Relaxed structures: LaRh2

In LaRh2, one Rh atom in 16 was replaced by Fe, Co or Pt. All runs used one cell of 24 atoms, in which the atoms and the lattice relaxed.

Fe substituting for Rh in LaRh2 (Fd-3m), 1 in 16, spin-polarized, relaxed in r2SCAN:
{"group": "R-3m", "cell": {"a": 10.952, "c": 12.94}, "sites": [["Fe", "3a", 0, 0, 0], ["La", "6c", 0, 0, 0.3731], ["La", "18h", 0.0069, 0.5034, 0.3745], ["Rh", "9e", 0, 0.5, 0], ["Rh", "18g", 0, 0.2482, 0.5], ["Rh", "18h", 0.0846, 0.1693, 0.1577]]}

Fe substituting for Rh in LaRh2 (Fd-3m), 1 in 16, spin-polarized, relaxed in PBEsol:
{"group": "R-3m", "cell": {"a": 10.806, "c": 12.87}, "sites": [["Fe", "3a", 0, 0, 0], ["La", "6c", 0, 0, 0.3736], ["La", "18h", 0.0052, 0.5026, 0.375], ["Rh", "9e", 0, 0.5, 0], ["Rh", "18g", 0, 0.2494, 0.5], ["Rh", "18h", 0.0841, 0.1681, 0.1585]]}

Fe substituting for Rh in LaRh2 (Fd-3m), 1 in 16, spin-polarized, relaxed in r2SCAN+rVV10:
{"group": "R-3m", "cell": {"a": 10.9, "c": 12.887}, "sites": [["Fe", "3a", 0, 0, 0], ["La", "6c", 0, 0, 0.3731], ["La", "18h", 0.0069, 0.5034, 0.3747], ["Rh", "9e", 0, 0.5, 0], ["Rh", "18g", 0, 0.2483, 0.5], ["Rh", "18h", 0.0846, 0.1692, 0.1578]]}

Co substituting for Rh in LaRh2 (Fd-3m), 1 in 16, relaxed in r2SCAN:
{"group": "R-3m", "cell": {"a": 10.836, "c": 13.092}, "sites": [["Co", "3a", 0, 0, 0], ["La", "6c", 0, 0, 0.3734], ["La", "18h", 0.0002, 0.5001, 0.6252], ["Rh", "9e", 0, 0.5, 0], ["Rh", "18g", 0, 0.2498, 0.5], ["Rh", "18h", 0.083, 0.166, 0.1603]]}

Co substituting for Rh in LaRh2 (Fd-3m), 1 in 16, relaxed in PBEsol:
{"group": "R-3m", "cell": {"a": 10.731, "c": 12.975}, "sites": [["Co", "3a", 0, 0, 0], ["La", "6c", 0, 0, 0.3736], ["La", "18h", 0.0001, 0.5, 0.375], ["Rh", "9e", 0, 0.5, 0], ["Rh", "18g", 0, 0.25, 0.5], ["Rh", "18h", 0.083, 0.166, 0.161]]}

Co substituting for Rh in LaRh2 (Fd-3m), 1 in 16, relaxed in r2SCAN+rVV10:
{"group": "R-3m", "cell": {"a": 10.787, "c": 13.035}, "sites": [["Co", "3a", 0, 0, 0], ["La", "6c", 0, 0, 0.3734], ["La", "18h", 0.0001, 0.5, 0.6251], ["Rh", "9e", 0, 0.5, 0], ["Rh", "18g", 0, 0.2499, 0.5], ["Rh", "18h", 0.083, 0.1661, 0.1604]]}

Pt substituting for Rh in LaRh2 (Fd-3m), 1 in 16, relaxed in r2SCAN:
{"group": "R-3m", "cell": {"a": 10.847, "c": 13.24}, "sites": [["La", "6c", 0, 0, 0.3761], ["La", "18h", 0.0024, 0.5012, 0.375], ["Pt", "3a", 0, 0, 0], ["Rh", "9e", 0, 0.5, 0], ["Rh", "18g", 0, 0.2499, 0.5], ["Rh", "18h", 0.0835, 0.1669, 0.1676]]}

Pt substituting for Rh in LaRh2 (Fd-3m), 1 in 16, relaxed in PBEsol:
{"group": "R-3m", "cell": {"a": 10.744, "c": 13.118}, "sites": [["La", "6c", 0, 0, 0.376], ["La", "18h", 0.0022, 0.5011, 0.3751], ["Pt", "3a", 0, 0, 0], ["Rh", "9e", 0, 0.5, 0], ["Rh", "18g", 0, 0.2499, 0.5], ["Rh", "18h", 0.0835, 0.167, 0.1675]]}

Pt substituting for Rh in LaRh2 (Fd-3m), 1 in 16, relaxed in r2SCAN+rVV10:
{"group": "R-3m", "cell": {"a": 10.798, "c": 13.183}, "sites": [["La", "6c", 0, 0, 0.376], ["La", "18h", 0.0024, 0.5012, 0.375], ["Pt", "3a", 0, 0, 0], ["Rh", "9e", 0, 0.5, 0], ["Rh", "18g", 0, 0.2499, 0.5], ["Rh", "18h", 0.0835, 0.1669, 0.1675]]}
